Relaxed structures: NbCoTe2

Biaxial strain was applied to a sheet of NbCoTe2 in its plane. Positive strain is tensile. Only the atoms relaxed in the strained cells.

A sheet of NbCoTe2, -2% biaxial strain in its plane, relaxed in PBEsol:
16
Lattice="-7.4713 0 0 0 -6.1223 0 0 0 17.7307" pbc="T T F"
Te -5.603 -1.531 6.496
Te -1.868 -1.531 6.496
Te -3.735 -4.64 7.134
Te 0 -4.544 7.134
Co 0 -2.18 8.021
Co -3.736 -0.881 8.021
Nb -5.264 -3.061 8.865
Nb -2.207 -3.061 8.865
Nb -5.943 0 8.865
Nb -1.529 0 8.865
Co -3.736 -5.242 9.709
Co 0 -3.942 9.709
Te 0 -1.578 10.597
Te -3.736 -1.483 10.597
Te -5.604 -4.592 11.235
Te -1.868 -4.592 11.235

A sheet of NbCoTe2, -1% biaxial strain in its plane, relaxed in PBEsol:
16
Lattice="-7.5475 0 0 0 -6.1847 0 0 0 17.7307" pbc="T T F"
Te -5.661 -1.546 6.514
Te -1.887 -1.546 6.514
Te -3.773 -4.69 7.162
Te 0 -4.588 7.162
Co 0 -2.2 8.028
Co -3.774 -0.893 8.028
Nb -5.323 -3.093 8.865
Nb -2.224 -3.092 8.865
Nb -5.998 0 8.865
Nb -1.55 0 8.865
Co -3.774 -5.292 9.703
Co 0 -3.985 9.703
Te 0 -1.597 10.569
Te -3.774 -1.495 10.569
Te -5.661 -4.639 11.217
Te -1.887 -4.639 11.217

A sheet of NbCoTe2, +1% biaxial strain in its plane, relaxed in PBEsol:
16
Lattice="-7.7 0 0 0 -6.3097 0 0 0 17.7307" pbc="T T F"
Te -5.775 -1.577 6.548
Te -1.925 -1.577 6.548
Te -3.849 -4.774 7.212
Te 0.001 -4.69 7.212
Co 0 -2.247 8.037
Co -3.85 -0.907 8.037
Nb -5.441 -3.155 8.865
Nb -2.259 -3.154 8.865
Nb -6.109 0 8.865
Nb -1.591 0 8.865
Co -3.85 -5.402 9.694
Co 0 -4.062 9.694
Te -0.001 -1.619 10.519
Te -3.851 -1.535 10.519
Te -5.775 -4.732 11.183
Te -1.925 -4.732 11.183

A sheet of NbCoTe2, +2% biaxial strain in its plane, relaxed in PBEsol:
16
Lattice="-7.7762 0 0 0 -6.3722 0 0 0 17.7307" pbc="T T F"
Te -5.832 -1.593 6.564
Te -1.944 -1.593 6.564
Te -3.89 -4.817 7.234
Te -0.002 -4.741 7.234
Co 0.001 -2.272 8.04
Co -3.887 -0.914 8.04
Nb -6.163 -6.371 8.864
Nb -5.501 -3.185 8.867
Nb -2.275 -3.187 8.864
Nb -1.613 -0.001 8.867
Co -3.889 -5.458 9.691
Co -0.001 -4.1 9.691
Te -7.775 -1.631 10.496
Te -3.887 -1.555 10.496
Te -5.832 -4.779 11.167
Te -1.944 -4.779 11.167
